HfW5N6 (P-31m)

HfW5N6 was derived from HfMo5N6 (P-31m; itself made from MoN by substitution) by replacing Mo by W.

PBE: plane-wave DFT, gave the structure
MACE-MPA-0: machine-learned potential, relaxed for itself

Computing times, on virtual CPUs of a shared Intel Xeon (Granite Rapids) server
Method | k-points | One run
PBE | 8×8×6 | 75 s on 1 CPU
r2SCAN+SOC | 8×8×6 | 7.1 min on 2 CPUs
MACE-MPA-0 | n/a | under 1 s on 1 CPU
One run is the wall time to compute the 12-atom cell from scratch, at fixed geometry with those k-points, plus any analysis of its bands, orbitals and charges, which differs between methods.

The density of states is a broadened average over interpolated bands, and can be 20% or more from the value at the Fermi level itself.

The crystal is trigonal (P-31m). Its primitive cell in POSCAR format:
HfW5N6
1.0
4.9899 0 0
-2.495 4.3214 0
0 0 5.8204
N W Hf
6 5 1
Direct
0.3367 0 0.2458
0.3367 0.3367 0.7542
0.6633 0.6633 0.2458
0.6633 0 0.7542
0 0.3367 0.2458
0 0.6633 0.7542
0 0 0
0.3333 0.6667 0
0.3333 0.6667 0.5
0.6667 0.3333 0
0.6667 0.3333 0.5
0 0 0.5

At 0 K, MACE-MPA-0 finds no imaginary vibration in a supercell of 48 atoms.

Formation energy (eV/atom): PBE gives −0.368, MACE-MPA-0 gives −0.395
Volume per atom (Å³): PBE gives 10.46, MACE-MPA-0 gives 10.27
Bulk modulus (GPa): MACE-MPA-0 gives 438
Density of states within 0.4 eV of E_F (states/eV per atom): PBE gives 0.43

It has no band gap in PBE, and the states at the Fermi level are mainly W d.